Hexagonal RuNbVN3 from first principles

RuNbVN3 was derived from TaNbVN3 (P-6; itself made from TaN by substitution) by replacing Ta by Ru.

Method
Structure relaxed by PBEsol in a DFT program. Relaxed separately: the machine-learned potential PET-MAD-S 1.6 and r2SCAN.

Computing times, on virtual CPUs of a shared Intel Xeon (Granite Rapids) server
Method | k-points | One run
PBEsol | 8×8×12 | 50 s on 1 CPU
r2SCAN | 8×8×12 | 28 s on 1 CPU
PET-MAD-S 1.6 | n/a | under 1 s on 1 CPU
One run is the wall time to compute the 6-atom cell from scratch, at fixed geometry with those k-points, plus any analysis of its bands, orbitals and charges, which differs between methods.

A machine-learned potential finds that this structure, once disturbed, distorts and gains at least 52 meV per atom. The density of states is a broadened average over interpolated bands, and can be 20% or more from the value at the Fermi level itself.

Structure
The crystal is hexagonal (P-6). Its primitive cell in JSON:
{"lattice_angstrom": [[5.0563, 0.0, 0.0], [-2.5282, 4.3789, 0.0], [0.0, 0.0, 2.757]], "species": ["N", "N", "N", "V", "Nb", "Ru"], "fractional": [[0.4033, 0.0163, 0.0], [0.613, 0.5967, 0.0], [0.9837, 0.387, 0.0], [0.6667, 0.3333, 0.5], [0.0, 0.0, 0.0], [0.3333, 0.6667, 0.5]]}

Properties
Method | Formation energy (eV/atom) | Volume per atom (Å³) | Bulk modulus (GPa) | Density of states at E_F (states/eV per atom)
PBEsol | −0.434 | 10.17 | n/a | 0.78
PET-MAD-S 1.6 | −0.434 | 10.39 | 258 | n/a
r2SCAN | −0.408 | 10.38 | n/a | 0.80

It has no band gap in PBEsol, and the states at the Fermi level are mainly Ru d and V d.

Stability
At 0 K, PET-MAD-S 1.6 finds it unstable, with imaginary vibration in a supercell of 48 atoms (down to 83i cm⁻¹).